Relaxed structures: AsFCl2

Hydrostatic pressure was applied to AsFCl2. The atoms and the lattice relaxed at each pressure.

AsFCl2 (Cm), relaxed in r2SCAN+D3(BJ) (VASP) (doubtful: it relaxed to a cell whose proportions differ from the given one's by over 8%):
{"group": "Cm", "cell": {"a": 6.097, "b": 10.209, "c": 4.446, "beta": 132.25}, "sites": [["As", "2a", 0.4354, 0.5, 0.0028], ["Cl", "4b", 0.4441, 0.338, 0.6888], ["F", "2a", 0.3225, 0, 0.4231]]}

AsFCl2 (Cm), at 1 GPa, relaxed in rev-vdW-DF2 (Quantum ESPRESSO):
{"group": "Cm", "cell": {"a": 5.878, "b": 10.414, "c": 4.074, "beta": 131.66}, "sites": [["As", "2a", 0.4996, 0.5, 0.9849], ["Cl", "4b", 0.493, 0.3371, 0.3396], ["F", "2a", 0.0869, 0.5, 0.5325]]}

AsFCl2 (Cm), at 1 GPa, relaxed in r2SCAN+D3(BJ) (VASP) (doubtful: it relaxed to a cell whose proportions differ from the given one's by over 8%):
{"group": "Cm", "cell": {"a": 5.96, "b": 9.894, "c": 4.287, "beta": 131.97}, "sites": [["As", "2a", 0.4322, 0.5, 0.0064], ["Cl", "4b", 0.4432, 0.3335, 0.6802], ["F", "2a", 0.3276, 0, 0.4366]]}

AsFCl2 (Cm), at 2 GPa, relaxed in rev-vdW-DF2 (Quantum ESPRESSO):
{"group": "Cm", "cell": {"a": 5.774, "b": 10.234, "c": 3.965, "beta": 131.32}, "sites": [["As", "2a", 0.427, 0.5, 0.0194], ["Cl", "4b", 0.4363, 0.3343, 0.6537], ["F", "2a", 0.3465, 0, 0.4766]]}

AsFCl2 (Cm), at 2 GPa, relaxed in r2SCAN+D3(BJ) (VASP) (doubtful: it relaxed to a cell whose proportions differ from the given one's by over 8%):
{"group": "Cm", "cell": {"a": 5.855, "b": 9.738, "c": 4.177, "beta": 131.65}, "sites": [["As", "2a", 0.4293, 0.5, 0.0087], ["Cl", "4b", 0.4432, 0.3312, 0.6748], ["F", "2a", 0.3304, 0, 0.4451]]}

AsFCl2 (Cm), at 4 GPa, relaxed in rev-vdW-DF2 (Quantum ESPRESSO):
{"group": "Cm", "cell": {"a": 5.633, "b": 9.998, "c": 3.819, "beta": 130.81}, "sites": [["As", "2a", 0.0077, 0, 0.9734], ["Cl", "4b", 0.4931, 0.3308, 0.3557], ["F", "2a", 0.0788, 0.5, 0.5117]]}

AsFCl2 (Cm), at 4 GPa, relaxed in r2SCAN+D3(BJ) (VASP) (doubtful: it relaxed to a cell whose proportions differ from the given one's by over 8%):
{"group": "Cm", "cell": {"a": 5.704, "b": 9.544, "c": 4.022, "beta": 131.12}, "sites": [["As", "2a", 0.0052, 0, 0.9874], ["Cl", "4b", 0.4859, 0.3284, 0.3327], ["F", "2a", 0.0956, 0.5, 0.5438]]}
